Monoclinic CuAuS4Cl2 from first principles

This crystal was modelled from AuS2Br (C2221) by replacing Br by Cl, then replacing 50% of the Au by Cu in an ordered pattern.

r2SCAN+D3(BJ): meta-GGA DFT (our DFT code), gave the structure
HSE06+D3: hybrid DFT (VASP), relaxed for itself
rVV10: plane-wave DFT (our DFT code), relaxed for itself

Computing times, on virtual CPUs of a shared AMD EPYC server
Method | k-points | One run
r2SCAN+D3(BJ) (our DFT code) | 4×4×6 | 77 s on 1 CPU
r2SCAN+D3(BJ) (VASP) | 4×4×6 | not given
rVV10 (our DFT code) | 4×4×6 | 41 s on 1 CPU
r2SCAN+rVV10 (VASP) | 4×4×6 | not given
HSE06+D3 (VASP) | 2×2×3 | not given
DD-r2SCANH (VASP) | 2×2×3 | not given
PBEsol+DMFT (w2dynamics) | 8×6×6 | not given
One run is the wall time to compute the 8-atom cell from scratch, at fixed geometry with those k-points, plus any analysis of its bands, orbitals and charges, which differs between methods. One run of DD-r2SCANH (VASP) leaves out the run for its permittivity. Semilocal runs correct the energies, forces and stresses of HSE06+D3 (VASP) for a coarse k-mesh, and a single run's time leaves them out. DMFT's k-points and times are for primitive cells, which can have fewer atoms, and one run covers its bands and all the iterations of its loop.

The formation energy's elemental references include the S8 molecule. HSE06+D3 (VASP): In tests on layered crystals, this functional mostly had a layer's own lattice within 1%, but put the layers 2 to 3% too far apart. The HSE06+D3 k-mesh is coarse, which can put its gap about 0.1 eV off.

Property | r2SCAN+D3(BJ) | HSE06+D3 | rVV10
Band gap (eV) | 1.07 | 1.50 | 0.78
Formation energy (eV/atom) | −0.305 | n/a | −0.322
Volume per atom (Å³) | 23.32 | 24.02 | 24.07
Harmonic-mean electron mass (m_e) | 0.476 | n/a | 0.386
Harmonic-mean hole mass (m_e) | 1.61 | n/a | 1.60

In r2SCAN+D3(BJ) the gap is indirect; the conduction edge is mainly S p. Local-orbital LDA in the program SIESTA disagrees on the volume per atom, giving 20.99 Å³. Dynamical mean-field theory (PBEsol+DMFT in w2dynamics; U = 9.4 eV and J = 0.98 eV on Cu d; a static U of 4 eV on Cl p and 3 eV on S p) describes the paramagnet at 600 K. Such results depend on U and J, and a gap is typically 0.6 eV off. The paramagnet is an insulator, whose states are 7% Cu d just below the gap and 7% just above. It has a gap of about 1.0 eV and no large unscreened d moment.

At 0 K, r2SCAN+D3(BJ) finds no imaginary vibration at the zone centre, though rVV10 finds almost no stiffness against one strain. Its r2SCAN+D3(BJ) energy of mixing from AuS2Cl and CuS2Cl in the C2221 structure is +4 meV/atom.

data_CuAuS4Cl2
_symmetry_space_group_name_H-M 'C2'
_symmetry_Int_Tables_number 5
_cell_length_a 10.915
_cell_length_b 8.114
_cell_length_c 4.215
_cell_angle_alpha 90
_cell_angle_beta 91.47
_cell_angle_gamma 90
loop_
_atom_site_label
_atom_site_fract_x
_atom_site_fract_y
_atom_site_fract_z
S1 0.1154 0.3878 0.6904
S2 0.3847 0.1198 0.2135
Cl1 0.3777 0.4913 0.2586
Cu1 0 0.794 0.5
Au1 0 0.2083 0